Relaxed structures: ZnTe

Biaxial strain was applied to ZnTe in the (10-10) plane. Positive strain is tensile. The atoms and the rest of the lattice relaxed, so that the only stress is the imposed one.

ZnTe (P63mc), relaxed in r2SCAN+D3(BJ) (our DFT code):
{"group": "P6_3mc", "cell": {"a": 4.285, "c": 7.06}, "sites": [["Te", "2b", "1/3", "2/3", 0.3791], ["Zn", "2b", "1/3", "2/3", 0.0059]]}

ZnTe (P63mc), relaxed in optB88-vdW (CP2K):
{"group": "P6_3mc", "cell": {"a": 4.383, "c": 7.226}, "sites": [["Te", "2b", "1/3", "2/3", 0.3791], ["Zn", "2b", "1/3", "2/3", 0.0059]]}

ZnTe (P63mc), -0.75% biaxial strain in the (10-10) plane, relaxed in r2SCAN (our DFT code):
{"group": "Cmc2_1", "cell": {"a": 4.28, "b": 7.51, "c": 7.047}, "sites": [["Te", "4a", 0, 0.3352, 0.6202], ["Zn", "4a", 0, 0.333, 0.9948]]}

ZnTe (P63mc), -0.75% biaxial strain in the (10-10) plane, relaxed in PBEsol (our DFT code):
{"group": "Cmc2_1", "cell": {"a": 4.246, "b": 7.453, "c": 6.989}, "sites": [["Te", "4a", 0, 0.3352, 0.6201], ["Zn", "4a", 0, 0.3331, 0.9949]]}

ZnTe (P63mc), -0.75% biaxial strain in the (10-10) plane, relaxed in r2SCAN+D3(BJ) (our DFT code):
{"group": "Cmc2_1", "cell": {"a": 4.252, "b": 7.464, "c": 7.007}, "sites": [["Te", "4a", 0, 0.3353, 0.6203], ["Zn", "4a", 0, 0.333, 0.9947]]}

ZnTe (P63mc), -0.75% biaxial strain in the (10-10) plane, relaxed in optB88-vdW (CP2K):
{"group": "Cmc2_1", "cell": {"a": 4.35, "b": 7.636, "c": 7.17}, "sites": [["Te", "4a", 0, 0.335, 0.6204], ["Zn", "4a", 0, 0.3332, 0.9946]]}

ZnTe (P63mc), +0.75% biaxial strain in the (10-10) plane, relaxed in r2SCAN (our DFT code):
{"group": "Cmc2_1", "cell": {"a": 4.345, "b": 7.429, "c": 7.154}, "sites": [["Te", "4a", 0, 0.3315, 0.8788], ["Zn", "4a", 0, 0.3337, 0.5062]]}

ZnTe (P63mc), +0.75% biaxial strain in the (10-10) plane, relaxed in PBEsol (our DFT code):
{"group": "Cmc2_1", "cell": {"a": 4.31, "b": 7.368, "c": 7.095}, "sites": [["Te", "4a", 0, 0.3316, 0.6212], ["Zn", "4a", 0, 0.3335, 0.9938]]}

ZnTe (P63mc), +0.75% biaxial strain in the (10-10) plane, relaxed in r2SCAN+D3(BJ) (our DFT code):
{"group": "Cmc2_1", "cell": {"a": 4.317, "b": 7.38, "c": 7.113}, "sites": [["Te", "4a", 0, 0.3315, 0.8787], ["Zn", "4a", 0, 0.3336, 0.5063]]}

ZnTe (P63mc), +0.75% biaxial strain in the (10-10) plane, relaxed in optB88-vdW (CP2K):
{"group": "Cmc2_1", "cell": {"a": 4.416, "b": 7.55, "c": 7.278}, "sites": [["Te", "4a", 0, 0.3318, 0.6213], ["Zn", "4a", 0, 0.3333, 0.9937]]}

ZnTe (P63mc), +1.5% biaxial strain in the (10-10) plane, relaxed in r2SCAN (our DFT code):
{"group": "Cmc2_1", "cell": {"a": 4.377, "b": 7.391, "c": 7.207}, "sites": [["Te", "4a", 0, 0.3299, 0.8784], ["Zn", "4a", 0, 0.3339, 0.5066]]}

ZnTe (P63mc), +1.5% biaxial strain in the (10-10) plane, relaxed in PBEsol (our DFT code):
{"group": "Cmc2_1", "cell": {"a": 4.342, "b": 7.328, "c": 7.148}, "sites": [["Te", "4a", 0, 0.3298, 0.8783], ["Zn", "4a", 0, 0.3337, 0.5067]]}

ZnTe (P63mc), +1.5% biaxial strain in the (10-10) plane, relaxed in r2SCAN+D3(BJ) (our DFT code):
{"group": "Cmc2_1", "cell": {"a": 4.349, "b": 7.341, "c": 7.165}, "sites": [["Te", "4a", 0, 0.3297, 0.8782], ["Zn", "4a", 0, 0.3339, 0.5068]]}

ZnTe (P63mc), +1.5% biaxial strain in the (10-10) plane, relaxed in optB88-vdW (CP2K):
{"group": "Cmc2_1", "cell": {"a": 4.449, "b": 7.509, "c": 7.333}, "sites": [["Te", "4a", 0, 0.3301, 0.6217], ["Zn", "4a", 0, 0.3334, 0.9933]]}

ZnTe (P63mc), +1.5% biaxial strain in the (10-10) plane, other dimensions held, relaxed in r2SCAN (our DFT code):
{"group": "Cmc2_1", "cell": {"a": 4.377, "b": 7.469, "c": 7.207}, "sites": [["Te", "4a", 0, 0.3313, 0.8788], ["Zn", "4a", 0, 0.3337, 0.5062]]}

ZnTe (P63mc), +1.5% biaxial strain in the (10-10) plane, other dimensions held, relaxed in PBEsol (our DFT code):
{"group": "Cmc2_1", "cell": {"a": 4.342, "b": 7.41, "c": 7.148}, "sites": [["Te", "4a", 0, 0.3314, 0.8788], ["Zn", "4a", 0, 0.3335, 0.5062]]}

ZnTe (P63mc), +1.5% biaxial strain in the (10-10) plane, other dimensions held, relaxed in r2SCAN+D3(BJ) (our DFT code):
{"group": "Cmc2_1", "cell": {"a": 4.349, "b": 7.421, "c": 7.165}, "sites": [["Te", "4a", 0, 0.3313, 0.8787], ["Zn", "4a", 0, 0.3336, 0.5063]]}

ZnTe (P63mc), +1.5% biaxial strain in the (10-10) plane, other dimensions held, relaxed in optB88-vdW (CP2K):
{"group": "Cmc2_1", "cell": {"a": 4.449, "b": 7.592, "c": 7.333}, "sites": [["Te", "4a", 0, 0.3316, 0.6213], ["Zn", "4a", 0, 0.3334, 0.9937]]}
